Relaxed structures: Fe3CoPd2

Superlattices of Fe3CoPd2 and Fe3CoPt2 were built with (010) interfaces. Each has n planes of Pd and then n of Pt, and n was varied. Indices refer to the conventional cell of the ordered crystal (P2/m). Each stands free: its atoms and lattice relaxed, so the two kinds of layer share one in-plane lattice. The two pure crystals are given unstrained, in the same structure.

Fe3CoPdPt (P2/m), 2 + 2 superlattice, spin-polarized, relaxed in PBEsol (VASP):
{"group": "P2/m", "cell": {"a": 4.377, "b": 10.821, "c": 6.398, "beta": 97.03}, "sites": [["Co", "2j", 0.5, 0.1256, 0], ["Co", "2j", 0.5, 0.3756, 0], ["Fe", "1a", 0, 0, 0], ["Fe", "1b", 0, 0.5, 0], ["Fe", "2i", 0, 0.2505, 0], ["Fe", "2m", 0.2997, 0, 0.7052], ["Fe", "2n", 0.3006, 0.5, 0.7057], ["Fe", "4o", 0.3001, 0.2504, 0.7053], ["Pd", "4o", 0.2126, 0.376, 0.3507], ["Pt", "4o", 0.2124, 0.126, 0.3485]]}
